HfPtNiCu (F-43m)

HfPtNiCu was derived from HfPtNiZn (F-43m) by replacing Zn by Cu.

How was it computed?
Our DFT code relaxed the cell in r2SCAN, with our DFT code's soft PAW datasets, plane waves to 500 eV, Gaussian smearing of 0.1 eV. A copy was also relaxed with the hybrid HSE06 (our DFT code), PBEsol (our DFT code) and the machine-learned potential PET-OMat-S.

Computing times, on virtual CPUs of a shared AMD EPYC server
Method | k-points | One run
r2SCAN (our DFT code) | 11×11×11 | 37 s on 1 CPU
r2SCAN (VASP) | 11×11×11 | not given
PBEsol (our DFT code) | 11×11×11 | 26 s on 1 CPU
r2SCAN (our DFT code, second run) | 11×11×11 | 24 s on 1 CPU
HSE06 (our DFT code) | 9×9×9 | 36 s on 6 CPUs
PET-OMat-S | n/a | under 1 s on 1 CPU
One run is the wall time to compute the 4-atom cell from scratch, at fixed geometry with those k-points, plus any analysis of its bands, orbitals and charges, which differs between methods.

A machine-learned potential finds that this structure, once disturbed, distorts and gains at least 96 meV per atom. The properties listed below are for a state with no moment on Ni. The Fermi velocity is from interpolated bands, which at times puts it 10 to 20% too low. HSE06 tends to make a metal's bands too wide and its moments too large, so a GGA is often nearer to measurement. The density of states is a broadened average over interpolated bands, and can be 20% or more from the value at the Fermi level itself.

Where are the atoms?
The crystal is cubic (F-43m). Its primitive cell in POSCAR format:
HfPtNiCu
1.0
0 3.0818 3.0818
3.0818 0 3.0818
3.0818 3.0818 0
Ni Cu Hf Pt
1 1 1 1
Direct
0.75 0.75 0.75
0.5 0.5 0.5
0 0 0
0.25 0.25 0.25

What does the calculation predict?
Property | r2SCAN | HSE06 | PBEsol | PET-OMat-S
Formation energy (eV/atom) | −0.539 | −0.574 | −0.518 | −0.547
Volume per atom (Å³) | 14.63 | 14.79 | 14.42 | 14.91
Density of states at E_F (states/eV per atom) | 0.57 | 0.47 | 0.59 | n/a
Highest phonon at Γ (cm⁻¹) | n/a | 175 | 181 | 172
Mean Fermi velocity (10⁵ m/s) | 5.4 | 6.4 | 5.2 | n/a

It has no band gap in r2SCAN. It has none in HSE06 either.

What is known of its stability?
At 0 K, PBEsol finds it unstable against strain, though HSE06 finds no imaginary vibration at the zone centre.